Computed properties of Hf4RuAg3 (P4/mmm)

Hf4RuAg3 was modelled from Sc4RuAg3 (P4/mmm) by replacing Sc by Hf.

How was it computed?
The geometry is from r2SCAN (VASP, 450 eV cutoff) under symmetry constraints. Values from PBEsol (VASP), the machine-learned potential PET-OMat-S and r2SCAN-L (VASP) follow a separate relaxation.

Computing times, on virtual CPUs of a shared Intel Xeon server
Method | k-points | One run
r2SCAN (VASP) | 11×11×3 | 10 min on 2 CPUs
PBEsol (VASP) | 11×11×3 | 5.4 min on 1 CPU
r2SCAN-L (VASP) | 11×11×3 | 6 min on 4 CPUs
revTPSS (VASP) | 11×11×3 | 2.5 min on 6 CPUs
PET-OMat-S | n/a | under 1 s on 1 CPU
One run is the wall time to compute the 8-atom cell from scratch, at fixed geometry with those k-points, plus any analysis of its bands, orbitals and charges, which differs between methods.

r2SCAN: This metal's shear constants change too much with the k-mesh or smearing to give. r2SCAN-L is an orbital-free form of r2SCAN, which takes the density's Laplacian in place of the kinetic energy density. The density of states is a broadened average over interpolated bands, and can be 20% or more from the value at the Fermi level itself.

Where are the atoms?
{"space_group": "P4/mmm (No. 123)", "abc_angstrom": [3.186, 3.186, 14.787], "angles": [90, 90, 90], "sites": [["Hf", "2g", 0, 0, 0.1099], ["Hf", "2g", 0, 0, 0.3686], ["Ru", "1c", 0.5, 0.5, 0], ["Ag", "1d", 0.5, 0.5, 0.5], ["Ag", "2h", 0.5, 0.5, 0.2399]]}

What is known of its stability?
At 0 K, PBEsol finds no imaginary vibration at the zone centre.

What does the calculation predict?
Property | Method and value
Formation energy (eV/atom) | r2SCAN gives −0.135, PBEsol gives −0.162, PET-OMat-S gives −0.147, r2SCAN-L gives −0.084
Volume per atom (Å³) | r2SCAN gives 18.76, PBEsol gives 18.32, PET-OMat-S gives 19.14, r2SCAN-L gives 19.00
Bulk modulus (GPa) | r2SCAN gives 141, PBEsol gives 143, PET-OMat-S gives 125
Density of states at E_F (states/eV per atom) | r2SCAN gives 0.84, PBEsol gives 0.90, r2SCAN-L gives 0.92
Shear modulus (GPa) | PBEsol gives 30, PET-OMat-S gives 36
Debye temperature from elasticity (K) | PBEsol gives 195, PET-OMat-S gives 214
Highest phonon at Γ (cm⁻¹) | PBEsol gives 176, PET-OMat-S gives 162

It has no band gap in r2SCAN.